Magnetic moments of SrLaFe4O7 (C2)

The starting structure is that of BaErFe4O7 (I-4), with Ba replaced by Sr, and Er replaced by La.

VASP relaxed the atoms and the lattice in PBE+U, with PBE PAW potentials (O, Fe_pv, Sr_sv, La), a 520 eV cutoff, Gaussian smearing of 0.05 eV, U = 5.3 eV on Fe d and 4×4×3 k-points along the computed cell's own vectors. r2SCAN was run once at that geometry, with no U, from the same starting spins. The spins are collinear and spin–orbit coupling is left out, so no moment has an orbital part. An atom's moment is the part within a sphere round it, so the atoms' moments needn't add up to the cell's. In a test, such moments on V to Ni lay typically 0.2 to 0.4 μB from measured ordered moments. In a test, a search of spin orders like the one below ended with antiparallel spins for three in four known antiferromagnets, and with parallel ones for seven in eight ferromagnets.

Computing times, on virtual CPUs of a shared Intel Xeon server
Method | k-points | Work | Runs | Total CPU time
PBE+U (VASP) | 4×4×3 | 1 cell of 26 atoms, relaxed | 15 | 51 h
r2SCAN (VASP) | 4×4×3 | 1 cell of 26 atoms, fixed geometry | 1 | 4.6 h
A total includes any relaxation, mostly from another method's geometry, and further runs for band edges, spin states, other properties or references, whose cells and meshes can differ.

A machine-learned potential finds that the relaxed structure, once disturbed, distorts and gains about 36 meV per atom or more. The PBE+U formation energy is against the pure elements, each relaxed by the same method but with no U on Fe. It includes the fitted corrections of Wang et al. (2021) that the Materials Project uses: −0.687 eV for each O and −2.256 eV for each Fe. In a test on known compounds, such values lay typically 0.05 eV per atom from measured enthalpies, and over 0.18 in one case of ten. It doesn't show whether the crystal is stable against other compounds.

Net spin moment of the 26-atom cell: PBE+U gives 0.00 μB, r2SCAN gives 0.00 μB
Formation energy: PBE+U gives −2.189 eV/atom
Volume: PBE+U gives 14.68 Å³ per atom

In PBE+U the state given has antiparallel spins that cancel, and a gap at the computed k-points. Its spins started with sizes of 5 μB on Fe. The cell was doubled to hold this order. The crystal was first relaxed from a start with parallel spins, and two other patterns of signs were then tried at that geometry. The lower lay 59 meV per atom of Fe below the first state, so it was relaxed in its turn and is the one given. The first had parallel spins, with a net moment of 34.00 μB for this cell. An order that wasn't tried may lie lower. The relaxation kept the symmetry of the atoms and their starting spins. Any distortions of under 0.02 Å were then averaged out. The crystal started in the space group I-4 and ended in C2. That change may belong to this one state at 0 K, and need not be seen in a sample.

The crystal is monoclinic (C2). Its 26-atom cell in JSON:
{"lattice_angstrom": [[-3.2094, 3.2863, -4.683], [3.2094, -3.2863, -4.683], [-6.1968, -6.3505, 0.0]], "species": ["O", "O", "O", "O", "O", "O", "O", "O", "O", "O", "O", "O", "O", "O", "Fe", "Fe", "Fe", "Fe", "Fe", "Fe", "Fe", "Fe", "Sr", "Sr", "La", "La"], "fractional": [[0.7036, 0.2161, 0.9319], [0.7161, 0.2036, 0.5681], [0.4615, 0.6044, 0.7582], [0.1044, 0.9615, 0.7418], [0.261, 0.261, 0.0], [0.7487, 0.7487, 0.0], [0.0064, 0.5064, 0.75], [0.2036, 0.7161, 0.4319], [0.2161, 0.7036, 0.0681], [0.9615, 0.1044, 0.2582], [0.6044, 0.4615, 0.2418], [0.761, 0.761, 0.5], [0.2487, 0.2487, 0.5], [0.5064, 0.0064, 0.25], [0.0129, 0.2269, 0.6382], [0.7269, 0.5129, 0.8618], [0.0225, 0.7412, 0.6042], [0.2412, 0.5225, 0.8958], [0.5129, 0.7269, 0.1382], [0.2269, 0.0129, 0.3618], [0.5225, 0.2412, 0.1042], [0.7412, 0.0225, 0.3958], [0.4962, 0.9962, 0.75], [0.9962, 0.4962, 0.25], [0.9984, 0.9984, 0.0], [0.4984, 0.4984, 0.5]]}

Spin moments in μB, in the same order of atoms:
PBE+U: 0.12 0.12 −0.03 −0.03 0.00 0.00 −0.12 −0.12 −0.12 0.03 0.03 0.00 0.00 0.12 3.67 3.67 −3.95 −3.95 −3.67 −3.67 3.95 3.95 0.00 0.00 0.00 0.00
r2SCAN: 0.18 0.18 −0.02 −0.02 0.00 0.00 −0.09 −0.18 −0.18 0.02 0.02 0.00 0.00 0.09 3.53 3.53 −3.72 −3.72 −3.53 −3.53 3.72 3.72 0.00 0.00 0.00 0.00